Relaxed structures: InGaN2

In InGaN2, every N atom was replaced by P, As or Sb. Each began in the structure of InGaN2, and the atoms and the lattice relaxed within its symmetry.

InGaN2 (Pmmn), unstable to distortion according to a learned potential, relaxed in PBEsol (VASP):
{"group": "Pmmn", "origin": 2, "cell": {"a": 3.475, "b": 4.826, "c": 6.152}, "sites": [["Ga", "2a", 0.25, 0.25, 0.4203], ["In", "2b", 0.25, 0.75, 0.0932], ["N", "2a", 0.25, 0.25, 0.1072], ["N", "2b", 0.25, 0.75, 0.439]]}

InGaP2 (Pmmn), unstable to distortion according to a learned potential, relaxed in PBEsol (VASP):
{"group": "Pmmn", "origin": 2, "cell": {"a": 4.224, "b": 5.727, "c": 7.322}, "sites": [["Ga", "2a", 0.25, 0.25, 0.4189], ["In", "2b", 0.25, 0.75, 0.0891], ["P", "2a", 0.25, 0.25, 0.0998], ["P", "2b", 0.25, 0.75, 0.4366]]}

InGaAs2 (Pmmn), unstable to distortion according to a learned potential, relaxed in PBEsol (VASP):
{"group": "Pmmn", "origin": 2, "cell": {"a": 4.245, "b": 5.618, "c": 8.211}, "sites": [["As", "2a", 0.25, 0.25, 0.1163], ["As", "2b", 0.25, 0.75, 0.4209], ["Ga", "2a", 0.25, 0.25, 0.4199], ["In", "2b", 0.25, 0.75, 0.084]]}
